WCr3O8 (Cmmm)

The starting structure is that of CrO2 (P4_2/mnm), with 1/4 of the Cr replaced by W in one ordered arrangement.

Structure relaxed by PBEsol in the program VASP. Also run on that structure: r2SCAN (VASP). Relaxed separately: the machine-learned potential MACE-MPA-0.

Computing times, on virtual CPUs of a shared server
Method | k-points | One run
PBEsol (VASP) | 7×7×5 | 3 min on 4 CPUs
r2SCAN (VASP) | 7×7×5 | 6.9 min on 6 CPUs
MACE-MPA-0 | n/a | under 1 s on 1 CPU
One run is the wall time to compute the 12-atom cell from scratch, at fixed geometry with those k-points, plus any analysis of its bands, orbitals and charges, which differs between methods.

The density of states is a broadened average over interpolated bands, and can be 20% or more from the value at the Fermi level itself. PBEsol often misses the gap of magnetic compounds like this one. The spins were started parallel, and another order may lie lower.

data_WCr3O8
_symmetry_space_group_name_H-M 'Cmmm'
_symmetry_Int_Tables_number 65
_cell_length_a 6.332
_cell_length_b 6.469
_cell_length_c 5.851
_cell_angle_alpha 90
_cell_angle_beta 90
_cell_angle_gamma 90
loop_
_atom_site_label
_atom_site_fract_x
_atom_site_fract_y
_atom_site_fract_z
O1 0.1985 0 0
O2 0 0.3013 0.2563
O3 0.1956 0 0.5
Cr1 0 0 0.2426
Cr2 0 0.5 0
W1 0 0.5 0.5

Property | Method and value
Formation energy (eV/atom) | PBEsol gives −2.086
Spin moment per atom (μB) | PBEsol gives 0.66, r2SCAN gives 0.67
Volume per atom (Å³) | PBEsol gives 9.99, MACE-MPA-0 gives 10.76
Bulk modulus (GPa) | MACE-MPA-0 gives 188
Density of states within 0.4 eV of E_F (states/eV per atom) | PBEsol gives 0.29, r2SCAN gives 0.18

It has no band gap in PBEsol, and the states at the Fermi level are mainly Cr d and O p.

At 0 K, MACE-MPA-0 finds no imaginary vibration in a supercell of 48 atoms.